Relaxed structures: Pt2Ni3

Films of Pt2Ni3 with (101) faces were cut to different thicknesses. Each has the bulk's composition, and bare surfaces. The in-plane lattice was held at the bulk's, and all atoms relaxed.

Pt2Ni3 (I4/mmm), spin-polarized, relaxed in r2SCAN:
{"group": "I4/mmm", "cell": {"a": 2.689, "c": 17.44}, "sites": [["Ni", "2a", 0, 0, 0], ["Ni", "4e", 0, 0, 0.4116], ["Pt", "4e", 0, 0, 0.1896]]}

Pt2Ni3 (I4/mmm), spin-polarized, relaxed in PBEsol:
{"group": "I4/mmm", "cell": {"a": 2.675, "c": 17.304}, "sites": [["Ni", "2a", 0, 0, 0], ["Ni", "4e", 0, 0, 0.4122], ["Pt", "4e", 0, 0, 0.19]]}

The (101) surface of Pt2Ni3 (I4/mmm), 5.3 Å film, spin-polarized, relaxed in r2SCAN:
10
Lattice="2.6893 0 0 -1.3447 8.824 0 0 0 17.8238" pbc="T T F"
Ni 1.345 1.364 6.695
Ni 1.345 8.197 7.247
Pt 1.345 5.579 7.333
Pt 0 3.24 7.779
Ni 1.345 0.653 8.864
Ni 0 6.935 8.96
Pt 1.345 4.348 10.045
Pt 0 2.009 10.491
Ni 1.345 8.215 10.577
Ni 0 6.224 11.129

The (101) surface of Pt2Ni3 (I4/mmm), 5.3 Å film, spin-polarized, relaxed in PBEsol:
10
Lattice="2.6751 0 0 -1.3376 8.755 0 0 0 17.8238" pbc="T T F"
Ni 1.338 1.29 6.672
Ni 1.338 8.066 7.304
Pt 1.338 5.45 7.405
Pt 0 3.133 7.783
Ni 1.338 0.649 8.851
Ni 0 6.879 8.973
Pt 1.338 4.395 10.04
Pt 0 2.079 10.419
Ni 1.338 8.218 10.52
Ni 0 6.238 11.152

The (101) surface of Pt2Ni3 (I4/mmm), 7.9 Å film, spin-polarized, relaxed in r2SCAN:
15
Lattice="2.6893 0 0 -1.3447 8.824 0 0 0 20.4677" pbc="T T F"
Ni 1.345 1.19 6.735
Pt 1.345 5.228 7.169
Ni 1.345 8.217 7.703
Pt 0 2.946 7.934
Ni 0 6.632 8.798
Ni 1.345 0.925 9.054
Pt 1.345 4.716 9.805
Ni 1.345 8 10.234
Pt 0 2.46 10.662
Ni 0 6.251 11.414
Ni 1.345 0.544 11.67
Pt 1.345 4.23 12.534
Ni 1.345 7.783 12.765
Pt 0 1.947 13.298
Ni 0 5.986 13.733

The (101) surface of Pt2Ni3 (I4/mmm), 7.9 Å film, spin-polarized, relaxed in PBEsol:
15
Lattice="2.6751 0 0 -1.3376 8.755 0 0 0 20.4677" pbc="T T F"
Ni 1.338 1.181 6.771
Pt 1.338 5.228 7.181
Ni 1.338 8.156 7.679
Pt 0 2.958 7.923
Ni 0 6.584 8.832
Ni 1.338 0.896 9.088
Pt 1.338 4.661 9.814
Ni 1.338 7.937 10.234
Pt 0 2.459 10.653
Ni 0 6.223 11.38
Ni 1.338 0.536 11.636
Pt 1.338 4.161 12.544
Ni 1.338 7.718 12.789
Pt 0 1.892 13.287
Ni 0 5.939 13.697

The (101) surface of Pt2Ni3 (I4/mmm), 10.6 Å film, spin-polarized, relaxed in r2SCAN:
20
Lattice="2.6893 0 0 -1.3447 8.824 0 0 0 23.1117" pbc="T T F"
Ni 1.345 1.158 6.744
Pt 1.345 5.252 7.173
Ni 1.345 8.204 7.731
Pt 0 2.928 7.902
Ni 0 6.637 8.839
Ni 1.345 0.918 9.075
Pt 1.345 4.642 9.754
Ni 1.345 8.01 10.289
Pt 0 2.403 10.707
Ni 0 6.254 11.331
Ni 1.345 0.51 11.781
Pt 1.345 4.36 12.405
Ni 1.345 7.578 12.822
Pt 0 2.122 13.357
Ni 0 5.846 14.037
Ni 1.345 0.127 14.273
Pt 1.345 3.836 15.21
Ni 1.345 7.384 15.38
Pt 0 1.512 15.938
Ni 0 5.605 16.367

The (101) surface of Pt2Ni3 (I4/mmm), 10.6 Å film, spin-polarized, relaxed in PBEsol:
20
Lattice="2.6751 0 0 -1.3376 8.755 0 0 0 23.1117" pbc="T T F"
Ni 1.338 1.158 6.769
Pt 1.338 5.236 7.193
Ni 1.338 8.155 7.711
Pt 0 2.934 7.912
Ni 0 6.593 8.864
Ni 1.338 0.899 9.1
Pt 1.338 4.6 9.766
Ni 1.338 7.967 10.287
Pt 0 2.394 10.707
Ni 0 6.217 11.32
Ni 1.338 0.494 11.792
Pt 1.338 4.317 12.405
Ni 1.338 7.499 12.825
Pt 0 2.11 13.345
Ni 0 5.811 14.012
Ni 1.338 0.117 14.248
Pt 1.338 3.777 15.2
Ni 1.338 7.311 15.4
Pt 0 1.474 15.919
Ni 0 5.553 16.343
